Relaxed structures: W3Re

A uniaxial stress strained W3Re along [001]. Positive strain is tensile. Indices refer to the conventional cell of the ordered crystal (Immm). On the cubic axes of the simpler crystal in which W and Re aren't told apart, [001] is of the type <110>. The atoms and the rest of the lattice relaxed, so that the only stress is the imposed one.

W3Re (Immm), relaxed in PBEsol (VASP):
{"group": "Immm", "cell": {"a": 3.138, "b": 4.437, "c": 8.875}, "sites": [["Re", "2c", 0, 0, 0.5], ["W", "2a", 0, 0, 0], ["W", "4j", 0, 0.5, 0.2525]]}

W3Re (Immm), +1.5% uniaxial strain along [001], relaxed in PBEsol (VASP):
{"group": "Immm", "cell": {"a": 3.124, "b": 4.419, "c": 9.009}, "sites": [["Re", "2c", 0, 0, 0.5], ["W", "2a", 0, 0, 0], ["W", "4j", 0, 0.5, 0.2529]]}

W3Re (Immm), +1.5% uniaxial strain along [001], relaxed in r2SCAN (GPAW):
{"group": "Immm", "cell": {"a": 3.138, "b": 4.442, "c": 9.05}, "sites": [["Re", "2c", 0, 0, 0.5], ["W", "2a", 0, 0, 0], ["W", "4j", 0, 0.5, 0.2526]]}

W3Re (Immm), +3% uniaxial strain along [001], relaxed in PBEsol (VASP):
{"group": "Immm", "cell": {"a": 3.111, "b": 4.402, "c": 9.142}, "sites": [["Re", "2c", 0, 0, 0.5], ["W", "2a", 0, 0, 0], ["W", "4j", 0, 0.5, 0.2531]]}

W3Re (Immm), +3% uniaxial strain along [001], relaxed in r2SCAN (GPAW):
{"group": "Immm", "cell": {"a": 3.127, "b": 4.425, "c": 9.184}, "sites": [["Re", "2c", 0, 0, 0.5], ["W", "2a", 0, 0, 0], ["W", "4j", 0, 0.5, 0.2529]]}

W3Re (Immm), +4.5% uniaxial strain along [001], other dimensions held, relaxed in PBEsol (VASP):
{"group": "Immm", "cell": {"a": 3.138, "b": 4.437, "c": 9.275}, "sites": [["Re", "2c", 0, 0, 0.5], ["W", "2a", 0, 0, 0], ["W", "4j", 0, 0.5, 0.2533]]}

W3Re (Immm), +4.5% uniaxial strain along [001], other dimensions held, relaxed in r2SCAN (GPAW):
{"group": "Immm", "cell": {"a": 3.151, "b": 4.459, "c": 9.317}, "sites": [["Re", "2c", 0, 0, 0.5], ["W", "2a", 0, 0, 0], ["W", "4j", 0, 0.5, 0.2532]]}
